TiPdPtTe3Se3 (R3)

This crystal was derived from PdTeSe (P3m1) by replacing 66.7% of the Pd by Pt in an ordered pattern, then replacing Pt by Ti, then replacing 50% of the Ti by Pt in an ordered pattern.

Our DFT code relaxed the cell in r2SCAN+rVV10, with our DFT code's soft PAW datasets, plane waves to 500 eV, Gaussian smearing of 0.1 eV. That geometry also served for G0W0@HSE06 (VASP) and the hybrid HSE06 (our DFT code). A copy was also relaxed with rVV10 (our DFT code).

Computing times, on virtual CPUs of a shared AMD EPYC server
Method | k-points | One run
r2SCAN+rVV10 (our DFT code) | 6×6×6 | 2.2 min on 1 CPU
r2SCAN+rVV10 (VASP) | 6×6×6 | not given
rVV10 (our DFT code) | 6×6×6 | 88 s on 1 CPU
r2SCAN (our DFT code) | 6×6×6 | 80 s on 1 CPU
HSE06 (our DFT code) | 4×4×4 | 87 s on 2 CPUs
HSE12 (VASP) | 6×6×6 | not given
G0W0@HSE06 (VASP) | 3×3×3 | not given
evGW@r2SCAN (VASP) | 3×3×3 | not given
One run is the wall time to compute the 9-atom cell from scratch, at fixed geometry with those k-points, plus any analysis of its bands, orbitals and charges, which differs between methods. HSE12 (VASP) takes its exact exchange from every second k-point along each axis.

The G0W0@HSE06 k-mesh misses a band edge, which was reached by a step of 0.09 eV along the r2SCAN+rVV10 bands. Spin-orbit coupling is left out of the properties listed below, though the crystal holds Pt and Te.

{"space_group": "R3 (No. 146, hexagonal axes)", "abc_angstrom": [6.501, 6.501, 18.229], "angles": [90, 90, 120], "sites": [["Se", "9b", 0.34, 0.3309, 0.2574], ["Pt", "3a", 0, 0, 0.004], ["Ti", "3a", 0, 0, 0.6534], ["Pd", "3a", 0, 0, 0.3352], ["Te", "9b", 0.0037, 0.3362, 0.0873]]}

Ti has 3 Se at 2.48 and 3 Te at 2.85 Å.

Property | r2SCAN+rVV10 | G0W0@HSE06 | rVV10 | HSE06
Band gap (eV) | 0.25 | 0.75 | 0.00 | 0.48
Formation energy (eV/atom) | −0.549 | n/a | −0.436 | n/a
Volume per atom (Å³) | 24.71 | n/a | 25.08 | n/a

evGW@r2SCAN tends to overestimate gaps. The self-consistent evGW@r2SCAN in the program VASP gives a band gap of 0.61 eV.

At 0 K, r2SCAN+rVV10 finds it unstable, with imaginary vibration at the zone centre (down to 38i cm⁻¹).